Relaxed structures: ZrTi5C4

In ZrTi5C4, every Ti atom was replaced by Al, V, Nb or Ta. Each began in the structure of ZrTi5C4, and the atoms and the lattice relaxed within its symmetry.

ZrTi5C4 (P3m1), unstable to distortion according to a learned potential, relaxed in LDA (VASP):
{"group": "P3m1", "cell": {"a": 3.064, "c": 15.093}, "sites": [["C", "1a", 0, 0, 0.5885], ["C", "1a", 0, 0, 0.909], ["C", "1c", "2/3", "1/3", 0.075], ["C", "1c", "2/3", "1/3", 0.4203], ["Ti", "1a", 0, 0, 0.3512], ["Ti", "1b", "1/3", "2/3", 0.5041], ["Ti", "1b", "1/3", "2/3", 0.9945], ["Ti", "1c", "2/3", "1/3", 0.6572], ["Ti", "1c", "2/3", "1/3", 0.8409], ["Zr", "1a", 0, 0, 0.1593]]}

ZrTi5C4 (P3m1), unstable to distortion according to a learned potential, relaxed in MS1 (VASP):
{"group": "P3m1", "cell": {"a": 3.115, "c": 15.41}, "sites": [["C", "1a", 0, 0, 0.588], ["C", "1a", 0, 0, 0.9098], ["C", "1c", "2/3", "1/3", 0.075], ["C", "1c", "2/3", "1/3", 0.4204], ["Ti", "1a", 0, 0, 0.3519], ["Ti", "1b", "1/3", "2/3", 0.5039], ["Ti", "1b", "1/3", "2/3", 0.995], ["Ti", "1c", "2/3", "1/3", 0.6563], ["Ti", "1c", "2/3", "1/3", 0.8423], ["Zr", "1a", 0, 0, 0.1576]]}

ZrAl5C4 (P3m1), unstable to distortion according to a learned potential, relaxed in PBEsol (Quantum ESPRESSO):
{"group": "P3m1", "cell": {"a": 3.175, "c": 14.373}, "sites": [["Al", "1a", 0, 0, 0.3656], ["Al", "1b", "1/3", "2/3", 0.5109], ["Al", "1b", "1/3", "2/3", 0.9832], ["Al", "1c", "2/3", "1/3", 0.6549], ["Al", "1c", "2/3", "1/3", 0.8394], ["C", "1a", 0, 0, 0.5954], ["C", "1a", 0, 0, 0.9028], ["C", "1c", "2/3", "1/3", 0.0743], ["C", "1c", "2/3", "1/3", 0.4231], ["Zr", "1a", 0, 0, 0.1504]]}

ZrAl5C4 (P3m1), unstable to distortion according to a learned potential, relaxed in LDA (VASP):
{"group": "P3m1", "cell": {"a": 3.156, "c": 14.277}, "sites": [["Al", "1a", 0, 0, 0.3657], ["Al", "1b", "1/3", "2/3", 0.5108], ["Al", "1b", "1/3", "2/3", 0.9833], ["Al", "1c", "2/3", "1/3", 0.6547], ["Al", "1c", "2/3", "1/3", 0.8395], ["C", "1a", 0, 0, 0.5953], ["C", "1a", 0, 0, 0.9027], ["C", "1c", "2/3", "1/3", 0.0741], ["C", "1c", "2/3", "1/3", 0.4231], ["Zr", "1a", 0, 0, 0.1509]]}

ZrAl5C4 (P3m1), unstable to distortion according to a learned potential, relaxed in MS1 (VASP):
{"group": "P3m1", "cell": {"a": 3.183, "c": 14.431}, "sites": [["Al", "1a", 0, 0, 0.367], ["Al", "1b", "1/3", "2/3", 0.512], ["Al", "1b", "1/3", "2/3", 0.982], ["Al", "1c", "2/3", "1/3", 0.6554], ["Al", "1c", "2/3", "1/3", 0.8389], ["C", "1a", 0, 0, 0.5949], ["C", "1a", 0, 0, 0.9028], ["C", "1c", "2/3", "1/3", 0.0742], ["C", "1c", "2/3", "1/3", 0.4227], ["Zr", "1a", 0, 0, 0.1501]]}

ZrAl5C4 (P3m1), unstable to distortion according to a learned potential, relaxed in HSE06 (our DFT code):
{"group": "P3m1", "cell": {"a": 3.177, "c": 14.47}, "sites": [["Al", "1a", 0, 0, 0.369], ["Al", "1b", "1/3", "2/3", 0.5127], ["Al", "1b", "1/3", "2/3", 0.9806], ["Al", "1c", "2/3", "1/3", 0.6552], ["Al", "1c", "2/3", "1/3", 0.8385], ["C", "1a", 0, 0, 0.5959], ["C", "1a", 0, 0, 0.9023], ["C", "1c", "2/3", "1/3", 0.0739], ["C", "1c", "2/3", "1/3", 0.4237], ["Zr", "1a", 0, 0, 0.1481]]}

ZrNb5C4 (P3m1), unstable to distortion according to a learned potential, relaxed in PBEsol (Quantum ESPRESSO):
{"group": "P3m1", "cell": {"a": 3.151, "c": 15.582}, "sites": [["C", "1a", 0, 0, 0.5885], ["C", "1a", 0, 0, 0.9098], ["C", "1c", "2/3", "1/3", 0.0787], ["C", "1c", "2/3", "1/3", 0.4183], ["Nb", "1a", 0, 0, 0.3458], ["Nb", "1b", "1/3", "2/3", 0.5035], ["Nb", "1b", "1/3", "2/3", 0.9958], ["Nb", "1c", "2/3", "1/3", 0.6613], ["Nb", "1c", "2/3", "1/3", 0.8386], ["Zr", "1a", 0, 0, 0.1597]]}

ZrNb5C4 (P3m1), unstable to distortion according to a learned potential, relaxed in LDA (VASP):
{"group": "P3m1", "cell": {"a": 3.151, "c": 15.551}, "sites": [["C", "1a", 0, 0, 0.5885], ["C", "1a", 0, 0, 0.91], ["C", "1c", "2/3", "1/3", 0.0799], ["C", "1c", "2/3", "1/3", 0.4176], ["Nb", "1a", 0, 0, 0.3446], ["Nb", "1b", "1/3", "2/3", 0.5031], ["Nb", "1b", "1/3", "2/3", 0.9962], ["Nb", "1c", "2/3", "1/3", 0.6617], ["Nb", "1c", "2/3", "1/3", 0.8384], ["Zr", "1a", 0, 0, 0.1601]]}

ZrNb5C4 (P3m1), unstable to distortion according to a learned potential, relaxed in MS1 (VASP):
{"group": "P3m1", "cell": {"a": 3.181, "c": 15.626}, "sites": [["C", "1a", 0, 0, 0.5893], ["C", "1a", 0, 0, 0.909], ["C", "1c", "2/3", "1/3", 0.0785], ["C", "1c", "2/3", "1/3", 0.4184], ["Nb", "1a", 0, 0, 0.347], ["Nb", "1b", "1/3", "2/3", 0.504], ["Nb", "1b", "1/3", "2/3", 0.9952], ["Nb", "1c", "2/3", "1/3", 0.6611], ["Nb", "1c", "2/3", "1/3", 0.8389], ["Zr", "1a", 0, 0, 0.1587]]}

ZrNb5C4 (P3m1), unstable to distortion according to a learned potential, relaxed in HSE06 (our DFT code):
{"group": "P3m1", "cell": {"a": 3.178, "c": 15.534}, "sites": [["C", "1a", 0, 0, 0.5904], ["C", "1a", 0, 0, 0.9079], ["C", "1c", "2/3", "1/3", 0.0775], ["C", "1c", "2/3", "1/3", 0.4192], ["Nb", "1a", 0, 0, 0.3486], ["Nb", "1b", "1/3", "2/3", 0.5049], ["Nb", "1b", "1/3", "2/3", 0.9944], ["Nb", "1c", "2/3", "1/3", 0.6618], ["Nb", "1c", "2/3", "1/3", 0.8382], ["Zr", "1a", 0, 0, 0.1571]]}

ZrTa5C4 (P3m1), unstable to distortion according to a learned potential, relaxed in PBEsol (Quantum ESPRESSO):
{"group": "P3m1", "cell": {"a": 3.138, "c": 15.638}, "sites": [["C", "1a", 0, 0, 0.5873], ["C", "1a", 0, 0, 0.911], ["C", "1c", "2/3", "1/3", 0.078], ["C", "1c", "2/3", "1/3", 0.4189], ["Ta", "1a", 0, 0, 0.3457], ["Ta", "1b", "1/3", "2/3", 0.5035], ["Ta", "1b", "1/3", "2/3", 0.996], ["Ta", "1c", "2/3", "1/3", 0.661], ["Ta", "1c", "2/3", "1/3", 0.8387], ["Zr", "1a", 0, 0, 0.1599]]}

ZrTa5C4 (P3m1), unstable to distortion according to a learned potential, relaxed in LDA (VASP):
{"group": "P3m1", "cell": {"a": 3.125, "c": 15.568}, "sites": [["C", "1a", 0, 0, 0.5873], ["C", "1a", 0, 0, 0.911], ["C", "1c", "2/3", "1/3", 0.0782], ["C", "1c", "2/3", "1/3", 0.4186], ["Ta", "1a", 0, 0, 0.3453], ["Ta", "1b", "1/3", "2/3", 0.5034], ["Ta", "1b", "1/3", "2/3", 0.9962], ["Ta", "1c", "2/3", "1/3", 0.6611], ["Ta", "1c", "2/3", "1/3", 0.8385], ["Zr", "1a", 0, 0, 0.1604]]}

ZrTa5C4 (P3m1), unstable to distortion according to a learned potential, relaxed in MS1 (VASP):
{"group": "P3m1", "cell": {"a": 3.157, "c": 15.637}, "sites": [["C", "1a", 0, 0, 0.5881], ["C", "1a", 0, 0, 0.9101], ["C", "1c", "2/3", "1/3", 0.0774], ["C", "1c", "2/3", "1/3", 0.4192], ["Ta", "1a", 0, 0, 0.3469], ["Ta", "1b", "1/3", "2/3", 0.5041], ["Ta", "1b", "1/3", "2/3", 0.9953], ["Ta", "1c", "2/3", "1/3", 0.6608], ["Ta", "1c", "2/3", "1/3", 0.8386], ["Zr", "1a", 0, 0, 0.1594]]}

ZrTa5C4 (P3m1), unstable to distortion according to a learned potential, relaxed in HSE06 (our DFT code):
{"group": "P3m1", "cell": {"a": 3.161, "c": 15.629}, "sites": [["C", "1a", 0, 0, 0.5883], ["C", "1a", 0, 0, 0.9099], ["C", "1c", "2/3", "1/3", 0.0772], ["C", "1c", "2/3", "1/3", 0.4194], ["Ta", "1a", 0, 0, 0.3467], ["Ta", "1b", "1/3", "2/3", 0.5048], ["Ta", "1b", "1/3", "2/3", 0.9951], ["Ta", "1c", "2/3", "1/3", 0.6619], ["Ta", "1c", "2/3", "1/3", 0.839], ["Zr", "1a", 0, 0, 0.1577]]}

ZrV5C4 (P3m1), held on the lattice of ZrTi5C4, relaxed in r2SCAN (our DFT code):
{"group": "P3m1", "cell": {"a": 3.108, "c": 15.377}, "sites": [["C", "1a", 0, 0, 0.6033], ["C", "1a", 0, 0, 0.892], ["C", "1c", "2/3", "1/3", 0.052], ["C", "1c", "2/3", "1/3", 0.4382], ["V", "1a", 0, 0, 0.3794], ["V", "1b", "1/3", "2/3", 0.5212], ["V", "1b", "1/3", "2/3", 0.9781], ["V", "1c", "2/3", "1/3", 0.6649], ["V", "1c", "2/3", "1/3", 0.8318], ["Zr", "1a", 0, 0, 0.1391]]}

ZrV5C4 (P3m1), held on the lattice of ZrTi5C4, relaxed in PBEsol (Quantum ESPRESSO):
{"group": "P3m1", "cell": {"a": 3.084, "c": 15.235}, "sites": [["C", "1a", 0, 0, 0.6012], ["C", "1a", 0, 0, 0.8943], ["C", "1c", "2/3", "1/3", 0.0537], ["C", "1c", "2/3", "1/3", 0.4372], ["V", "1a", 0, 0, 0.377], ["V", "1b", "1/3", "2/3", 0.5197], ["V", "1b", "1/3", "2/3", 0.9791], ["V", "1c", "2/3", "1/3", 0.6637], ["V", "1c", "2/3", "1/3", 0.8329], ["Zr", "1a", 0, 0, 0.1413]]}

ZrV5C4 (P3m1), held on the lattice of ZrTi5C4, relaxed in LDA (VASP):
{"group": "P3m1", "cell": {"a": 3.064, "c": 15.092}, "sites": [["C", "1a", 0, 0, 0.6009], ["C", "1a", 0, 0, 0.8945], ["C", "1c", "2/3", "1/3", 0.0546], ["C", "1c", "2/3", "1/3", 0.4363], ["V", "1a", 0, 0, 0.3752], ["V", "1b", "1/3", "2/3", 0.5191], ["V", "1b", "1/3", "2/3", 0.9796], ["V", "1c", "2/3", "1/3", 0.6643], ["V", "1c", "2/3", "1/3", 0.8322], ["Zr", "1a", 0, 0, 0.1434]]}

ZrV5C4 (P3m1), held on the lattice of ZrTi5C4, relaxed in MS1 (VASP):
{"group": "P3m1", "cell": {"a": 3.115, "c": 15.41}, "sites": [["C", "1a", 0, 0, 0.6039], ["C", "1a", 0, 0, 0.892], ["C", "1c", "2/3", "1/3", 0.0502], ["C", "1c", "2/3", "1/3", 0.4406], ["V", "1a", 0, 0, 0.3812], ["V", "1b", "1/3", "2/3", 0.5229], ["V", "1b", "1/3", "2/3", 0.976], ["V", "1c", "2/3", "1/3", 0.6662], ["V", "1c", "2/3", "1/3", 0.8311], ["Zr", "1a", 0, 0, 0.1359]]}

ZrV5C4 (P3m1), held on the lattice of ZrTi5C4, relaxed in HSE06 (our DFT code):
{"group": "P3m1", "cell": {"a": 3.09, "c": 15.355}, "sites": [["C", "1a", 0, 0, 0.6061], ["C", "1a", 0, 0, 0.8897], ["C", "1c", "2/3", "1/3", 0.0474], ["C", "1c", "2/3", "1/3", 0.4424], ["V", "1a", 0, 0, 0.3848], ["V", "1b", "1/3", "2/3", 0.5252], ["V", "1b", "1/3", "2/3", 0.9742], ["V", "1c", "2/3", "1/3", 0.6677], ["V", "1c", "2/3", "1/3", 0.8299], ["Zr", "1a", 0, 0, 0.1326]]}
